Relaxed structures: ZnCdSn2O6

A uniaxial stress strained ZnCdSn2O6 along [001]. Positive strain is tensile. Indices refer to the conventional cell of the ordered crystal (Cm). The atoms and the rest of the lattice relaxed, so that the only stress is the imposed one.

ZnCdSn2O6 (Cm), -0.75% uniaxial strain along [001], relaxed in PBE (VASP):
{"group": "Cm", "cell": {"a": 11.675, "b": 3.277, "c": 7.771, "beta": 108.66}, "sites": [["Cd", "2a", 0.134, 0.5, 0.3794], ["O", "2a", 0.0338, 0.5, 0.7703], ["O", "2a", 0.1903, 0, 0.5846], ["O", "2a", 0.2039, 0, 0.1218], ["O", "2a", 0.2807, 0.5, 0.895], ["O", "2a", 0.3437, 0.5, 0.4422], ["O", "2a", 0.4522, 0, 0.2027], ["Sn", "2a", 0.1545, 0, 0.8273], ["Sn", "2a", 0.3382, 0.5, 0.1755], ["Zn", "2a", 0.3687, 0, 0.6013]]}

ZnCdSn2O6 (Cm), -1.5% uniaxial strain along [001], relaxed in PBE (VASP):
{"group": "Cm", "cell": {"a": 11.668, "b": 3.279, "c": 7.712, "beta": 108.32}, "sites": [["Cd", "2a", 0.1345, 0.5, 0.3769], ["O", "2a", 0.0331, 0.5, 0.773], ["O", "2a", 0.1891, 0, 0.5832], ["O", "2a", 0.2045, 0, 0.124], ["O", "2a", 0.2798, 0.5, 0.8935], ["O", "2a", 0.3453, 0.5, 0.4437], ["O", "2a", 0.4527, 0, 0.1998], ["Sn", "2a", 0.1534, 0, 0.8278], ["Sn", "2a", 0.3394, 0.5, 0.1753], ["Zn", "2a", 0.3683, 0, 0.6028]]}

ZnCdSn2O6 (Cm), -2.25% uniaxial strain along [001], relaxed in PBE (VASP):
{"group": "Cm", "cell": {"a": 11.67, "b": 3.28, "c": 7.653, "beta": 108.04}, "sites": [["Cd", "2a", 0.1349, 0.5, 0.3745], ["O", "2a", 0.0326, 0.5, 0.7752], ["O", "2a", 0.1881, 0, 0.5818], ["O", "2a", 0.2049, 0, 0.1261], ["O", "2a", 0.279, 0.5, 0.8921], ["O", "2a", 0.3467, 0.5, 0.4452], ["O", "2a", 0.453, 0, 0.1974], ["Sn", "2a", 0.1524, 0, 0.8282], ["Sn", "2a", 0.3405, 0.5, 0.1751], ["Zn", "2a", 0.3679, 0, 0.6044]]}

ZnCdSn2O6 (Cm), -2.25% uniaxial strain along [001], other dimensions held, relaxed in PBE (VASP):
{"group": "Cm", "cell": {"a": 11.652, "b": 3.276, "c": 7.653, "beta": 108.6}, "sites": [["Cd", "2a", 0.1356, 0.5, 0.3728], ["O", "2a", 0.0326, 0.5, 0.7761], ["O", "2a", 0.1876, 0, 0.5812], ["O", "2a", 0.2046, 0, 0.1256], ["O", "2a", 0.2795, 0.5, 0.8922], ["O", "2a", 0.3471, 0.5, 0.4459], ["O", "2a", 0.4528, 0, 0.1973], ["Sn", "2a", 0.1524, 0, 0.8273], ["Sn", "2a", 0.3405, 0.5, 0.1758], ["Zn", "2a", 0.3674, 0, 0.6058]]}
